Relaxed structures: Pb3C2Ge

The amount of B in Pb3C2Ge was varied, by putting it in place of one C atom (site 2 of 2) in cells of 24 and 12 atoms. In each cell the atoms and the lattice relaxed.

Pb3C2Ge (P3m1), relaxed in PBE+D3 (VASP):
{"group": "P3m1", "cell": {"a": 3.964, "c": 10.24}, "sites": [["C", "1a", 0, 0, 0.0183], ["C", "1c", "2/3", "1/3", 0.3168], ["Ge", "1b", "1/3", "2/3", 0.6771], ["Pb", "1a", 0, 0, 0.2465], ["Pb", "1b", "1/3", "2/3", 0.9515], ["Pb", "1c", "2/3", "1/3", 0.5399]]}

B substituting for C (site 2 of 2) in Pb3C2Ge (P3m1), 12.5% B, relaxed in r2SCAN (VASP):
{"group": "P3m1", "cell": {"a": 7.877, "c": 10.189}, "sites": [["B", "1a", 0, 0, 0.3205], ["C", "1c", "2/3", "1/3", 0.0205], ["C", "3d", 0.0037, 0.5019, 0.3145], ["C", "3d", 0.1682, 0.3363, 0.0181], ["Ge", "1b", "1/3", "2/3", 0.6744], ["Ge", "3d", 0.3364, 0.1682, 0.6778], ["Pb", "1a", 0, 0, 0.5471], ["Pb", "1b", "1/3", "2/3", 0.9483], ["Pb", "1c", "2/3", "1/3", 0.2482], ["Pb", "3d", 0.0004, 0.5002, 0.5386], ["Pb", "3d", 0.1653, 0.3307, 0.2473], ["Pb", "3d", 0.3341, 0.167, 0.9507]]}

B substituting for C (site 2 of 2) in Pb3C2Ge (P3m1), 12.5% B, relaxed in PBE (GPAW):
{"group": "P3m1", "cell": {"a": 7.912, "c": 10.33}, "sites": [["B", "1a", 0, 0, 0.3195], ["C", "1c", "2/3", "1/3", 0.0212], ["C", "3d", 0.0037, 0.5019, 0.314], ["C", "3d", 0.1681, 0.3363, 0.0192], ["Ge", "1b", "1/3", "2/3", 0.6755], ["Ge", "3d", 0.336, 0.168, 0.6788], ["Pb", "1a", 0, 0, 0.5441], ["Pb", "1b", "1/3", "2/3", 0.9505], ["Pb", "1c", "2/3", "1/3", 0.2475], ["Pb", "3d", 0.0001, 0.5001, 0.5359], ["Pb", "3d", 0.1654, 0.3308, 0.2467], ["Pb", "3d", 0.334, 0.167, 0.9525]]}

B substituting for C (site 2 of 2) in Pb3C2Ge (P3m1), 12.5% B, relaxed in PBE+D3 (CP2K):
{"group": "P3m1", "cell": {"a": 7.976, "c": 10.317}, "sites": [["B", "1a", 0, 0, 0.3188], ["C", "1c", "2/3", "1/3", 0.0199], ["C", "3d", 0.0036, 0.5018, 0.3144], ["C", "3d", 0.1681, 0.3362, 0.0179], ["Ge", "1b", "1/3", "2/3", 0.675], ["Ge", "3d", 0.3348, 0.1674, 0.6784], ["Pb", "1a", 0, 0, 0.5459], ["Pb", "1b", "1/3", "2/3", 0.9478], ["Pb", "1c", "2/3", "1/3", 0.2482], ["Pb", "3d", 0.1653, 0.3306, 0.2475], ["Pb", "3d", 0.334, 0.167, 0.9502], ["Pb", "3d", 0.5001, 0.0003, 0.5399]]}

B substituting for C (site 2 of 2) in Pb3C2Ge (P3m1), 25% B, relaxed in r2SCAN (VASP):
12
Lattice="1.9689 -3.4103 0 -3.9379 0 0 0 0 -20.4647" pbc="T T T"
Pb -1.969 -1.137 -19.965
Ge -1.969 -1.137 -17.149
Pb 0 -2.274 -15.764
C 0 -2.274 -13.484
Pb 0 0 -12.758
C 0 0 -10.447
Pb -1.969 -1.137 -9.726
Ge -1.969 -1.137 -6.965
Pb 0 -2.274 -5.529
B 0 -2.274 -3.189
Pb 0 0 -2.531
C 0 0 -0.166

B substituting for C (site 2 of 2) in Pb3C2Ge (P3m1), 25% B, relaxed in PBE (GPAW):
12
Lattice="1.9757 -3.4221 0 -3.9515 0 0 0 0 -20.8072" pbc="T T T"
Pb -1.976 -1.141 -20.321
Ge -1.976 -1.141 -17.452
Pb 0 -2.281 -15.994
C 0 -2.281 -13.704
Pb 0 0 -12.968
C 0 0 -10.637
Pb -1.976 -1.141 -9.913
Ge -1.976 -1.141 -7.093
Pb 0 -2.281 -5.576
B 0 -2.281 -3.229
Pb 0 0 -2.566
C 0 0 -0.187

B substituting for C (site 2 of 2) in Pb3C2Ge (P3m1), 25% B, relaxed in PBE+D3 (VASP):
12
Lattice="1.9697 -3.4117 0 -3.9395 0 0 0 0 -20.7112" pbc="T T T"
Pb -1.97 -1.137 -20.224
Ge -1.97 -1.137 -17.381
Pb 0 -2.274 -15.928
C 0 -2.274 -13.642
Pb 0 0 -12.909
C 0 0 -10.583
Pb -1.97 -1.137 -9.859
Ge -1.97 -1.137 -7.062
Pb 0 -2.274 -5.55
B 0 -2.274 -3.211
Pb 0 0 -2.558
C 0 0 -0.183
